Tetragonal Zr4Ta4SiGe3 from first principles

This crystal was modelled from ZrTaGe (P4/nmm) by replacing 25% of the Ge by Si in an ordered pattern.

Method
We optimised the atoms and lattice with plane-wave r2SCAN in our DFT code, keeping the symmetry. For comparison we relaxed it with PBEsol (our DFT code) and the machine-learned potential PET-OMat-S.

Computing times, on virtual CPUs of a shared AMD EPYC server
Method | k-points | One run
r2SCAN (our DFT code) | 6×6×6 | 1.7 min on 1 CPU
PBEsol (our DFT code) | 6×6×6 | 52 s on 1 CPU
r2SCAN+rVV10 (VASP) | 6×6×6 | not given
PET-OMat-S | n/a | under 1 s on 1 CPU
One run is the wall time to compute the 12-atom cell from scratch, at fixed geometry with those k-points, plus any analysis of its bands, orbitals and charges, which differs between methods.

The density of states is a broadened average over interpolated bands, and can be 20% or more from the value at the Fermi level itself.

Structure
Tetragonal, I4mm (No. 107), with a = 5.441 Å, c = 15.024 Å
Si 2a (0, 0, 0.1207)
Ge 2a (0, 0, 0.6185), 4b (0, 1/2, 0.3809)
Zr 2a (0, 0, 0.9324), 2a (0, 0, 0.4306), 4b (0, 1/2, 0.0699)
Ta 8c (0.249, 0.249, 0.2490)

Stability
At 0 K, r2SCAN finds no imaginary vibration at the zone centre, though PET-OMat-S finds almost no stiffness against one strain.

Properties
Property | Method and value
Formation energy (eV/atom) | r2SCAN gives −0.720, PBEsol gives −0.706, PET-OMat-S gives −0.646
Volume per atom (Å³) | r2SCAN gives 18.53, PBEsol gives 18.13, PET-OMat-S gives 18.69
Bulk modulus (GPa) | PBEsol gives 165
Density of states within 0.4 eV of E_F (states/eV per atom) | r2SCAN gives 0.42, PBEsol gives 0.48

It has no band gap in r2SCAN, and the states at the Fermi level are mainly Zr d and Ta d.